Monoclinic VSn2PtS8 from first principles

VSn2PtS8 was derived from TaSn2PtS8 (P2/m; itself made from SnS2 by substitution) by replacing Ta by V.

r2SCAN+rVV10: meta-GGA DFT (VASP), gave the structure
rev-vdW-DF2: plane-wave DFT (VASP), relaxed for itself

Computing times, on virtual CPUs of a shared Intel Xeon server
Method | k-points | One run
r2SCAN+rVV10 (VASP) | 5×9×3 | not given
rev-vdW-DF2 (VASP) | 5×9×3 | not given
SCAN+rVV10 (VASP) | 5×9×3 | not given
PBEsol+DMFT (w2dynamics) | 10×6×4 | 13 min on 8 CPUs
One run is the wall time to compute the 12-atom cell from scratch, at fixed geometry with those k-points, plus any analysis of its bands, orbitals and charges, which differs between methods. DMFT's k-points and times are for primitive cells, which can have fewer atoms, and one run covers its bands and all the iterations of its loop.

A machine-learned potential finds that this structure, once disturbed, distorts and gains at least 8 meV per atom. r2SCAN+rVV10 tends to overstate a metal's moments. The formation energy's elemental references include the S8 molecule. The density of states is a broadened average over interpolated bands, and can be 20% or more from the value at the Fermi level itself. The spins were started parallel, and another order may lie lower.

Property | r2SCAN+rVV10 | rev-vdW-DF2
Formation energy (eV/atom) | −0.623 | −0.551
Spin moment per atom (μB) | 0.08 | 0.08
Volume per atom (Å³) | 20.72 | 20.50
Density of states within 0.4 eV of E_F (states/eV per atom) | 0.28 | 0.31

It has no band gap in r2SCAN+rVV10, and the states at the Fermi level are mainly V d and S p. Dynamical mean-field theory (PBEsol+DMFT in w2dynamics; U = 4.9 eV and J = 0.64 eV on V d; a static U of 3 eV on S p) describes the paramagnet at 600 K. Such results depend on U and J, and some true Mott insulators stay metals. The paramagnet is a metal whose quasiparticles are damped, so its mass enhancement is rough. It has a mass enhancement of 2.1 and unscreened d moments of up to 1.0 μB.

The crystal is monoclinic (P2/m). Its primitive cell in extended XYZ format, in Å:
12
Lattice="0 6.197 0.0096 3.5536 0 0 0 0.0035 -11.2932" pbc="T T T"
S 1.777 1.027 -1.249
S 1.777 5.159 -4.146
S 1.777 1.041 -7.138
S 1.777 5.174 -10.035
S 0 4.138 -1.26
S 0 2.065 -4.139
S 0 4.135 -7.145
S 0 2.062 -10.024
Sn 0 0.002 -5.647
Sn 1.777 3.1 -5.642
V 1.777 3.098 0.005
Pt 0 0 0